Relaxed structures: In3NAs2

Films of In3NAs2 with (11-20) faces were cut to different thicknesses. Each has the bulk's composition, and bare surfaces. Indices refer to the conventional cell of the ordered crystal (P3m1). The in-plane lattice was held at the bulk's, and all atoms relaxed.

The (11-20) surface of In3NAs2 (P3m1), 4.0 Å film, relaxed in LDA (VASP):
12
Lattice="10.0022 0 0 0 6.9102 0 0 0 14.9948" pbc="T T F"
As 9.94 3.825 5.986
As 6.487 1.168 6.063
In 7.637 3.28 7.082
In 4.191 0.809 7.238
N 3.147 5.947 7.224
In 1.106 5.702 7.353
In 1.106 2.246 7.642
N 3.147 2.492 7.771
In 4.191 4.264 7.757
In 7.637 6.735 7.913
As 6.487 4.623 8.932
As 9.94 0.37 9.009

The (11-20) surface of In3NAs2 (P3m1), 6.0 Å film, relaxed in LDA (VASP):
18
Lattice="10.0022 0 0 0 6.9102 0 0 0 16.9896" pbc="T T F"
As 6.453 1.053 6.071
As 0.265 3.334 6.07
In 7.721 3.235 6.677
In 1.179 5.641 6.753
N 3.208 5.978 6.885
In 4.004 1.001 6.975
As 9.881 0.203 8.495
In 7.245 0.273 8.495
In 1.068 2.534 8.495
N 3.259 2.457 8.495
In 3.877 4.654 8.495
As 6.527 4.678 8.495
In 4.004 1.001 10.014
N 3.208 5.978 10.105
In 1.179 5.641 10.236
In 7.721 3.235 10.312
As 6.453 1.053 10.919
As 0.265 3.334 10.92

The (11-20) surface of In3NAs2 (P3m1), 8.0 Å film, relaxed in LDA (VASP):
24
Lattice="10.0022 0 0 0 6.9102 0 0 0 18.9844" pbc="T T F"
As 6.448 1.04 6.007
As 0.239 3.374 5.953
In 7.726 3.184 6.723
In 1.189 5.594 6.845
N 3.196 5.995 7.118
In 4.113 0.969 7.194
In 7.4 0.133 8.284
In 1.103 2.467 8.295
As 6.493 4.627 8.48
As 9.991 0.15 8.556
N 3.261 2.415 8.557
In 3.854 4.605 8.557
In 3.854 1.15 10.427
As 9.991 3.605 10.428
N 3.261 5.87 10.427
As 6.493 1.172 10.504
In 7.4 3.588 10.701
In 1.103 5.922 10.689
In 4.113 4.424 11.79
N 3.196 2.54 11.867
In 1.189 2.139 12.14
In 7.726 6.639 12.261
As 6.448 4.495 12.978
As 0.239 6.829 13.032
